Relaxed structures: Pt2NiAg

Films of Pt2NiAg with (110) faces were cut to different thicknesses. Each has the bulk's composition, and bare surfaces. The in-plane lattice was held at the bulk's, and all atoms relaxed.

Pt2NiAg (P4/mmm), spin-polarized, relaxed in PBEsol (VASP):
{"group": "P4/mmm", "cell": {"a": 2.733, "c": 7.647}, "sites": [["Ag", "1b", 0, 0, 0.5], ["Ni", "1a", 0, 0, 0], ["Pt", "2h", 0.5, 0.5, 0.2229]]}

The (110) surface of Pt2NiAg (P4/mmm), 3.9 Å film, spin-polarized, relaxed in PBEsol (VASP):
8
Lattice="7.6477 0 0 0 3.865 0 0 0 14.9327" pbc="T T F"
Ag 3.824 1.932 6.438
Pt 1.702 0 6.559
Pt 5.946 0 6.559
Ni 0 1.932 6.554
Ni 0 0 8.379
Pt 1.702 1.932 8.373
Pt 5.946 1.932 8.373
Ag 3.824 0 8.494

The (110) surface of Pt2NiAg (P4/mmm), 5.8 Å film, spin-polarized, relaxed in PBEsol (VASP):
12
Lattice="7.6477 0 0 0 3.865 0 0 0 16.8653" pbc="T T F"
Ag 3.824 1.932 6.354
Pt 1.663 0 6.565
Pt 5.985 0 6.565
Ni 0 1.932 6.705
Ni 0 0 8.433
Ag 3.824 0 8.433
Pt 1.838 1.932 8.433
Pt 5.81 1.932 8.433
Ni 0 1.932 10.16
Pt 1.663 0 10.3
Pt 5.985 0 10.3
Ag 3.824 1.932 10.512

The (110) surface of Pt2NiAg (P4/mmm), 7.7 Å film, spin-polarized, relaxed in PBEsol (VASP):
16
Lattice="7.6477 0 0 0 3.865 0 0 0 18.798" pbc="T T F"
Ag 3.824 1.932 6.337
Pt 1.645 0 6.577
Pt 6.003 0 6.577
Ni 0 1.932 6.679
Ag 3.824 0 8.353
Pt 1.785 1.932 8.446
Pt 5.863 1.932 8.446
Ni 0 0 8.51
Ni 0 1.932 10.288
Pt 1.785 0 10.352
Pt 5.863 0 10.352
Ag 3.824 1.932 10.445
Ni 0 0 12.119
Pt 1.645 1.932 12.221
Pt 6.003 1.932 12.221
Ag 3.824 0 12.461
